Ag9Al5Ga (R3)

This crystal was modelled from Ag3Al2 (P-3m1) by replacing 16.7% of the Al by Ga in an ordered pattern.

We optimised the atoms and lattice with plane-wave r2SCAN in our DFT code, keeping the symmetry. For comparison we relaxed it with PBEsol (our DFT code) and the machine-learned potential PET-OMAD-S.

Computing times, on virtual CPUs of a shared AMD EPYC server
Method | k-points | One run
r2SCAN (our DFT code) | 5×5×5 | 2 min on 1 CPU
r2SCAN (VASP) | 5×5×5 | not given
PBEsol (our DFT code) | 5×5×5 | 53 s on 1 CPU
SCAN (VASP) | 5×5×5 | not given
HISS+SOC (our DFT code) | 5×5×5 | 7.3 min on 16 CPUs
HSE06 (our DFT code) | 5×5×5 | 70 s on 8 CPUs
PET-OMAD-S | n/a | under 1 s on 1 CPU
One run is the wall time to compute the 15-atom cell from scratch, at fixed geometry with those k-points, plus any analysis of its bands, orbitals and charges, which differs between methods.

A machine-learned potential finds that this structure, once disturbed, distorts and gains at least 5 meV per atom. The density of states is a broadened average over interpolated bands, and can be 20% or more from the value at the Fermi level itself. The k-mesh alone can make changes of about 3% in the density of states, so its trend here is hardly resolved.

data_Ag9Al5Ga
_symmetry_space_group_name_H-M 'R3'
_symmetry_Int_Tables_number 146
_cell_length_a 7.608
_cell_length_b 7.608
_cell_length_c 16.138
_cell_angle_alpha 90
_cell_angle_beta 90
_cell_angle_gamma 120
loop_
_atom_site_label
_atom_site_fract_x
_atom_site_fract_y
_atom_site_fract_z
Ga1 0 0 0.2817
Al1 0 0 0.6166
Al2 0 0 0.951
Al3 0.3334 0.0011 0.0497
Ag1 0.0001 0.6663 0.001
Ag2 0 0 0.1191
Ag3 0 0 0.4522
Ag4 0 0 0.7862
Ag5 0.0001 0.3382 0.2137

Formation energy (eV/atom): r2SCAN gives 0.012, PBEsol gives −0.024, PET-OMAD-S gives −0.004
Volume per atom (Å³): r2SCAN gives 17.98, PBEsol gives 17.57, PET-OMAD-S gives 17.59
Density of states within 0.4 eV of E_F (states/eV per atom): r2SCAN gives 0.25, PBEsol gives 0.27

It has no band gap in r2SCAN. It has none in HISS+SOC or HSE06 either. With 7×7×7 k-points in place of 5×5×5, r2SCAN gives a density of states within 0.4 eV of E_F of 0.27 states/eV per atom.

At 0 K, PBEsol finds it unstable, with imaginary vibration at the zone centre (down to 35i cm⁻¹).